Relaxed structures: Cu2HgSiTe4

In Cu2HgSiTe4, one Hg atom in 5 was replaced by Ga, Cd or Au. All runs used one cell of 40 atoms, in which the atoms and the lattice relaxed.

Cu2HgSiTe4 (I-42m), relaxed in r2SCAN+rVV10 (our DFT code):
{"group": "I-42m", "cell": {"a": 6.113, "c": 11.788}, "sites": [["Cu", "4d", 0, 0.5, 0.25], ["Hg", "2a", 0, 0, 0], ["Si", "2b", 0, 0, 0.5], ["Te", "8i", 0.2295, 0.2295, 0.6354]]}

Cu2HgSiTe4 (I-42m), relaxed in B1WC (VASP):
{"group": "I-42m", "cell": {"a": 6.053, "c": 11.783}, "sites": [["Cu", "4d", 0, 0.5, 0.25], ["Hg", "2a", 0, 0, 0], ["Si", "2b", 0, 0, 0.5], ["Te", "8i", 0.23, 0.23, 0.6348]]}

Ga substituting for Hg in Cu2HgSiTe4 (I-42m), 1 in 5, relaxed in r2SCAN (our DFT code):
{"group": "I-4", "cell": {"a": 13.732, "c": 11.854}, "sites": [["Cu", "2c", 0, 0.5, 0.25], ["Cu", "2d", 0, 0.5, 0.75], ["Cu", "8g", 0.0986, 0.8013, 0.7523], ["Cu", "8g", 0.0995, 0.8018, 0.249], ["Ga", "2a", 0, 0, 0], ["Hg", "8g", 0.0979, 0.3012, 0.4983], ["Si", "2b", 0, 0, 0.5], ["Si", "8g", 0.1014, 0.2989, 0.9973], ["Te", "8g", 0.0371, 0.6538, 0.8649], ["Te", "8g", 0.0458, 0.1379, 0.6344], ["Te", "8g", 0.0523, 0.1564, 0.1304], ["Te", "8g", 0.0661, 0.6453, 0.3625], ["Te", "8g", 0.2393, 0.2545, 0.8621]]}

Ga substituting for Hg in Cu2HgSiTe4 (I-42m), 1 in 5, relaxed in PBEsol (our DFT code):
{"group": "I-4", "cell": {"a": 13.607, "c": 11.772}, "sites": [["Cu", "2c", 0, 0.5, 0.25], ["Cu", "2d", 0, 0.5, 0.75], ["Cu", "8g", 0.0987, 0.8012, 0.7527], ["Cu", "8g", 0.0993, 0.8019, 0.2488], ["Ga", "2a", 0, 0, 0], ["Hg", "8g", 0.0979, 0.301, 0.4983], ["Si", "2b", 0, 0, 0.5], ["Si", "8g", 0.1017, 0.2993, 0.9972], ["Te", "8g", 0.0382, 0.6533, 0.8638], ["Te", "8g", 0.046, 0.1389, 0.6359], ["Te", "8g", 0.0522, 0.156, 0.1317], ["Te", "8g", 0.0647, 0.6459, 0.361], ["Te", "8g", 0.2406, 0.2541, 0.8606]]}

Ga substituting for Hg in Cu2HgSiTe4 (I-42m), 1 in 5, relaxed in HSE06 (VASP):
{"group": "I-4", "cell": {"a": 13.745, "c": 11.882}, "sites": [["Cu", "2c", 0, 0.5, 0.25], ["Cu", "2d", 0, 0.5, 0.75], ["Cu", "8g", 0.0987, 0.8011, 0.7523], ["Cu", "8g", 0.0994, 0.8018, 0.249], ["Ga", "2a", 0, 0, 0], ["Hg", "8g", 0.0982, 0.3007, 0.4983], ["Si", "2b", 0, 0, 0.5], ["Si", "8g", 0.1011, 0.2993, 0.9976], ["Te", "8g", 0.0369, 0.6539, 0.8671], ["Te", "8g", 0.0455, 0.1372, 0.6326], ["Te", "8g", 0.0527, 0.1577, 0.1279], ["Te", "8g", 0.066, 0.6454, 0.365], ["Te", "8g", 0.2385, 0.2546, 0.8646]]}

Cd substituting for Hg in Cu2HgSiTe4 (I-42m), 1 in 5, relaxed in r2SCAN (our DFT code):
{"group": "I-4", "cell": {"a": 13.745, "c": 11.858}, "sites": [["Cd", "2a", 0, 0, 0], ["Cu", "2c", 0, 0.5, 0.25], ["Cu", "2d", 0, 0.5, 0.75], ["Cu", "8g", 0.0997, 0.8001, 0.75], ["Cu", "8g", 0.1004, 0.8001, 0.25], ["Hg", "8g", 0.0998, 0.3002, 0.4997], ["Si", "2b", 0, 0, 0.5], ["Si", "8g", 0.1, 0.3, 0], ["Te", "8g", 0.0373, 0.6542, 0.8649], ["Te", "8g", 0.0459, 0.1375, 0.6349], ["Te", "8g", 0.054, 0.1623, 0.1345], ["Te", "8g", 0.0628, 0.6458, 0.3648], ["Te", "8g", 0.2375, 0.2544, 0.8649]]}

Cd substituting for Hg in Cu2HgSiTe4 (I-42m), 1 in 5, relaxed in PBEsol (our DFT code):
{"group": "I-4", "cell": {"a": 13.617, "c": 11.769}, "sites": [["Cd", "2a", 0, 0, 0], ["Cu", "2c", 0, 0.5, 0.25], ["Cu", "2d", 0, 0.5, 0.75], ["Cu", "8g", 0.0998, 0.8001, 0.7501], ["Cu", "8g", 0.1003, 0.8001, 0.2499], ["Hg", "8g", 0.0998, 0.3001, 0.4997], ["Si", "2b", 0, 0, 0.5], ["Si", "8g", 0.1001, 0.3, 0.9999], ["Te", "8g", 0.0384, 0.6539, 0.8637], ["Te", "8g", 0.0462, 0.1384, 0.6362], ["Te", "8g", 0.0537, 0.1614, 0.1358], ["Te", "8g", 0.0618, 0.6462, 0.3636], ["Te", "8g", 0.2385, 0.2541, 0.8636]]}

Cd substituting for Hg in Cu2HgSiTe4 (I-42m), 1 in 5, relaxed in B1WC (VASP):
{"group": "I-4", "cell": {"a": 13.537, "c": 11.787}, "sites": [["Cd", "2a", 0, 0, 0], ["Cu", "2c", 0, 0.5, 0.25], ["Cu", "2d", 0, 0.5, 0.75], ["Cu", "8g", 0.0998, 0.8001, 0.7501], ["Cu", "8g", 0.1002, 0.8, 0.2499], ["Hg", "8g", 0.1, 0.3001, 0.4998], ["Si", "2b", 0, 0, 0.5], ["Si", "8g", 0.1, 0.3002, 0], ["Te", "8g", 0.038, 0.654, 0.8652], ["Te", "8g", 0.0461, 0.138, 0.6347], ["Te", "8g", 0.0539, 0.1621, 0.1345], ["Te", "8g", 0.062, 0.6461, 0.3651], ["Te", "8g", 0.238, 0.2543, 0.8651]]}

Cd substituting for Hg in Cu2HgSiTe4 (I-42m), 1 in 5, relaxed in HSE06 (VASP):
{"group": "I-4", "cell": {"a": 13.732, "c": 11.922}, "sites": [["Cd", "2a", 0, 0, 0], ["Cu", "2c", 0, 0.5, 0.25], ["Cu", "2d", 0, 0.5, 0.75], ["Cu", "8g", 0.0998, 0.8, 0.7499], ["Cu", "8g", 0.1002, 0.7999, 0.25], ["Hg", "8g", 0.1001, 0.3, 0.4999], ["Si", "2b", 0, 0, 0.5], ["Si", "8g", 0.1, 0.3002, 0.0001], ["Te", "8g", 0.0369, 0.6543, 0.867], ["Te", "8g", 0.0458, 0.1368, 0.6329], ["Te", "8g", 0.0544, 0.1633, 0.1328], ["Te", "8g", 0.0629, 0.6457, 0.3671], ["Te", "8g", 0.2369, 0.2546, 0.8671]]}

Au substituting for Hg in Cu2HgSiTe4 (I-42m), 1 in 5, relaxed in r2SCAN (our DFT code) (doubtful: two programs disagree under PBEsol):
{"group": "I-4", "cell": {"a": 13.694, "c": 11.831}, "sites": [["Au", "2a", 0, 0, 0], ["Cu", "2c", 0, 0.5, 0.25], ["Cu", "2d", 0, 0.5, 0.75], ["Cu", "8g", 0.0983, 0.8005, 0.2476], ["Cu", "8g", 0.101, 0.8018, 0.7516], ["Hg", "8g", 0.0994, 0.3003, 0.4997], ["Si", "2b", 0, 0, 0.5], ["Si", "8g", 0.0997, 0.2979, 0.0015], ["Te", "8g", 0.0375, 0.6545, 0.865], ["Te", "8g", 0.0459, 0.1376, 0.6356], ["Te", "8g", 0.0524, 0.1568, 0.1297], ["Te", "8g", 0.0628, 0.6464, 0.3642], ["Te", "8g", 0.2379, 0.2541, 0.8647]]}

Au substituting for Hg in Cu2HgSiTe4 (I-42m), 1 in 5, relaxed in PBEsol (our DFT code) (doubtful: two programs disagree under PBEsol):
{"group": "I-4", "cell": {"a": 13.565, "c": 11.753}, "sites": [["Au", "2a", 0, 0, 0], ["Cu", "2c", 0, 0.5, 0.25], ["Cu", "2d", 0, 0.5, 0.75], ["Cu", "8g", 0.0984, 0.8006, 0.2478], ["Cu", "8g", 0.101, 0.8017, 0.7514], ["Hg", "8g", 0.0995, 0.3003, 0.4999], ["Si", "2b", 0, 0, 0.5], ["Si", "8g", 0.0996, 0.2979, 0.0016], ["Te", "8g", 0.0385, 0.6543, 0.8638], ["Te", "8g", 0.0462, 0.1386, 0.6368], ["Te", "8g", 0.052, 0.1555, 0.1309], ["Te", "8g", 0.0618, 0.6467, 0.3631], ["Te", "8g", 0.2388, 0.2537, 0.8637]]}

Au substituting for Hg in Cu2HgSiTe4 (I-42m), 1 in 5, relaxed in r2SCAN+rVV10 (our DFT code):
{"group": "I-4", "cell": {"a": 13.62, "c": 11.764}, "sites": [["Au", "2a", 0, 0, 0], ["Cu", "2c", 0, 0.5, 0.25], ["Cu", "2d", 0, 0.5, 0.75], ["Cu", "8g", 0.0984, 0.8005, 0.2477], ["Cu", "8g", 0.101, 0.8017, 0.7515], ["Hg", "8g", 0.0994, 0.3003, 0.4998], ["Si", "2b", 0, 0, 0.5], ["Si", "8g", 0.0997, 0.2979, 0.0016], ["Te", "8g", 0.0378, 0.6545, 0.8647], ["Te", "8g", 0.046, 0.1379, 0.6359], ["Te", "8g", 0.0523, 0.1565, 0.1301], ["Te", "8g", 0.0625, 0.6465, 0.3639], ["Te", "8g", 0.2382, 0.254, 0.8645]]}

Au substituting for Hg in Cu2HgSiTe4 (I-42m), 1 in 5, relaxed in HSE06 (VASP):
{"group": "I-4", "cell": {"a": 13.691, "c": 11.876}, "sites": [["Au", "2a", 0, 0, 0], ["Cu", "2c", 0, 0.5, 0.25], ["Cu", "2d", 0, 0.5, 0.75], ["Cu", "8g", 0.0981, 0.8005, 0.247], ["Cu", "8g", 0.1011, 0.8019, 0.752], ["Hg", "8g", 0.0995, 0.2999, 0.5], ["Si", "2b", 0, 0, 0.5], ["Si", "8g", 0.0999, 0.2986, 0.0014], ["Te", "8g", 0.0371, 0.6545, 0.8671], ["Te", "8g", 0.0457, 0.1369, 0.6338], ["Te", "8g", 0.0529, 0.1578, 0.1272], ["Te", "8g", 0.0628, 0.6465, 0.3662], ["Te", "8g", 0.2374, 0.2545, 0.8667]]}
